Monoclinic TeSeO6 from first principles

This crystal was built from TeO3 (Pnma) by replacing 50% of the Te by Se in an ordered pattern.

Method
VASP relaxed the cell in PBE, with PBE PAW potentials (O, Se, Te), a 520 eV cutoff, Gaussian smearing of 0.02 eV. That geometry also served for the hybrid HSE06@PBE (GPAW). A copy was also relaxed with the machine-learned potential MACE-MPA-0+D3(BJ).

Computing times, on virtual CPUs of a shared server
Method | k-points | One run
PBE (VASP) | 5×4×5 | not given
HSE06@PBE (GPAW) | 3×2×3 | 2.3 min on 4 CPUs
MACE-MPA-0+D3(BJ) | n/a | under 1 s on 1 CPU
One run is the wall time to compute the 16-atom cell from scratch, at fixed geometry with those k-points, plus any analysis of its bands, orbitals and charges, which differs between methods.

Spin-orbit coupling is left out of the properties listed below, though the crystal holds Te.

Structure
{"space_group": "P21/c (No. 14)", "abc_angstrom": [4.966, 5.109, 8.713], "angles": [90, 124.7, 90], "sites": [["O", "4e", 0.6107, 0.4767, 0.2404], ["O", "4e", 0.8722, 0.3204, 0.0659], ["O", "4e", 0.2668, 0.3029, 0.4376], ["Se", "2d", 0.5, 0, 0.5], ["Te", "2a", 0, 0, 0]]}

Properties
Property | Method and value
Band gap (eV) | PBE gives 0.84, HSE06@PBE gives 2.00
Formation energy (eV/atom) | PBE gives −0.452, MACE-MPA-0+D3(BJ) gives −0.691
Volume per atom (Å³) | PBE gives 11.36, MACE-MPA-0+D3(BJ) gives 11.15
Bulk modulus (GPa) | MACE-MPA-0+D3(BJ) gives 121
Harmonic-mean electron mass (m_e) | PBE gives 0.671

In PBE the gap is indirect; the valence edge is mainly O p; the conduction edge is mainly O p.

Stability
At 0 K, MACE-MPA-0+D3(BJ) finds no imaginary vibration in a supercell of 64 atoms. Its PBE energy of mixing from TeO3 and SeO3 in the Pnma structure is +7 meV/atom.